Relaxed structures: W2S3Se

The amount of Ta in W2S3Se was varied, by putting it in place of one W atom (site 3 of 3) in cells of 36 and 12 atoms. In each cell the atoms and the lattice relaxed.

W2S3Se (P-6m2), relaxed in PBE+D3(BJ) (GPAW):
{"group": "P-6m2", "cell": {"a": 3.183, "c": 24.577}, "sites": [["S", "2h", "1/3", "2/3", 0.0637], ["S", "2h", "1/3", "2/3", 0.4363], ["S", "2i", "2/3", "1/3", 0.318], ["Se", "2i", "2/3", "1/3", 0.1844], ["W", "1e", "2/3", "1/3", 0], ["W", "1f", "2/3", "1/3", 0.5], ["W", "2h", "1/3", "2/3", 0.2548]]}

Ta substituting for W (site 3 of 3) in W2S3Se (P-6m2), 8.33% Ta, spin-polarized, relaxed in PBE+D3(BJ) (GPAW):
{"group": "P-62m", "cell": {"a": 5.54, "c": 24.343}, "sites": [["S", "2e", 0, 0, 0.1818], ["S", "4h", "1/3", "2/3", 0.1818], ["S", "6i", 0, 0.661, 0.4356], ["S", "6i", 0, 0.6667, 0.064], ["Se", "2e", 0, 0, 0.3161], ["Se", "4h", "1/3", "2/3", 0.3161], ["Ta", "1b", 0, 0, 0.5], ["W", "1a", 0, 0, 0], ["W", "2c", "1/3", "2/3", 0], ["W", "2d", "1/3", "2/3", 0.5], ["W", "6i", 0, 0.6667, 0.2452]]}

Ta substituting for W (site 3 of 3) in W2S3Se (P-6m2), 25% Ta, spin-polarized, relaxed in PBE+D3(BJ) (GPAW):
12
Lattice="3.2209 0 0 -1.6104 -2.7894 0 0 0 -24.3833" pbc="T T T"
S 0 -1.86 -22.991
W 1.61 -0.93 -21.44
S 0 -1.86 -19.89
S 1.61 -0.93 -17.012
W 0 -1.86 -15.477
Se 1.61 -0.93 -13.758
S 0 -1.86 -10.845
Ta 1.61 -0.93 -9.249
S 0 -1.86 -7.652
Se 1.61 -0.93 -4.739
W 0 -1.86 -3.021
S 1.61 -0.93 -1.486
